Crystal record: Sn2SiGeO8 (Cmmm)

This crystal was built from SnGeO4 (P2/m; itself made from SnO2 by substitution) by replacing 50% of the Ge by Si in an ordered pattern.

How was it computed?
Structure relaxed by PBEsol in our DFT code. Also run on that structure: the hybrid HSE06@PBE (GPAW). Relaxed separately: the machine-learned potential SevenNet-0.

Computing times, on virtual CPUs of a shared Intel Xeon (Granite Rapids) server
Method | k-points | One run
PBEsol (our DFT code) | 6×6×4 | 46 s on 1 CPU
r2SCAN (VASP) | 6×6×4 | not given
HSE06@PBE (GPAW) | 3×3×2 | not given
SevenNet-0 | n/a | under 1 s on 1 CPU
One run is the wall time to compute the 12-atom cell from scratch, at fixed geometry with those k-points, plus any analysis of its bands, orbitals and charges, which differs between methods.

What does the calculation predict?
Property | Method and value
Band gap (eV) | PBEsol gives 1.43, HSE06@PBE gives 3.31
Formation energy (eV/atom) | PBEsol gives −1.913, SevenNet-0 gives −1.839
Volume per atom (Å³) | PBEsol gives 10.34, SevenNet-0 gives 10.69
Bulk modulus (GPa) | PBEsol gives 226, SevenNet-0 gives 217
Harmonic-mean electron mass (m_e) | PBEsol gives 0.228
Harmonic-mean hole mass (m_e) | PBEsol gives 1.38

In PBEsol the gap is direct; the valence edge is mainly O p; the conduction edge is mainly O s, Sn s and Ge s.

What is known of its stability?
At 0 K, PBEsol finds no imaginary vibration at the zone centre.

Where are the atoms?
The crystal is orthorhombic (Cmmm). Its primitive cell in POSCAR format:
Sn2SiGeO8
1.0
4.5426 0 0.0447
-0.0454 0 -4.5426
0 6.0132 0
O Ge Si Sn
8 1 1 2
Direct
0.3202 0.6798 0.9879
0.3202 0.6798 0.5121
0.7921 0.7921 0.25
0.781 0.781 0.75
0.2079 0.2079 0.25
0.219 0.219 0.75
0.6798 0.3202 0.9879
0.6798 0.3202 0.5121
0.5 0.5 0.25
0.5 0.5 0.75
0 0 0.9954
0 0 0.5046

Si has 6 O at 1.79 to 1.85 Å; Sn has 6 O at 2.02 to 2.08 Å; Ge has 6 O at 1.86 to 1.96 Å.